Relaxed structures: Li2AgSn

In Li2AgSn, one Sn atom in 8 was replaced by Cd or Pb. All runs used one cell of 32 atoms, in which the atoms and the lattice relaxed.

Li2AgSn (Fm-3m), relaxed in LDA (GPAW):
{"group": "Fm-3m", "cell": {"a": 6.312}, "sites": [["Ag", "4a", 0, 0, 0], ["Li", "8c", 0.25, 0.25, 0.25], ["Sn", "4b", 0, 0, 0.5]]}

Cd substituting for Sn in Li2AgSn (Fm-3m), 1 in 8, relaxed in LDA (GPAW):
{"group": "Fm-3m", "cell": {"a": 12.611}, "sites": [["Ag", "8c", 0.25, 0.25, 0.25], ["Ag", "24e", 0, 0, 0.2487], ["Cd", "4b", 0, 0, 0.5], ["Li", "32f", 0.1248, 0.1248, 0.3752], ["Li", "32f", 0.1254, 0.1254, 0.1254], ["Sn", "4a", 0, 0, 0], ["Sn", "24d", 0, 0.25, 0.25]]}

Pb substituting for Sn in Li2AgSn (Fm-3m), 1 in 8, relaxed in LDA (GPAW):
{"group": "Fm-3m", "cell": {"a": 12.657}, "sites": [["Ag", "8c", 0.25, 0.25, 0.25], ["Ag", "24e", 0, 0, 0.2476], ["Li", "32f", 0.1253, 0.1253, 0.1253], ["Li", "32f", 0.1261, 0.1261, 0.3739], ["Pb", "4b", 0, 0, 0.5], ["Sn", "4a", 0, 0, 0], ["Sn", "24d", 0, 0.25, 0.25]]}
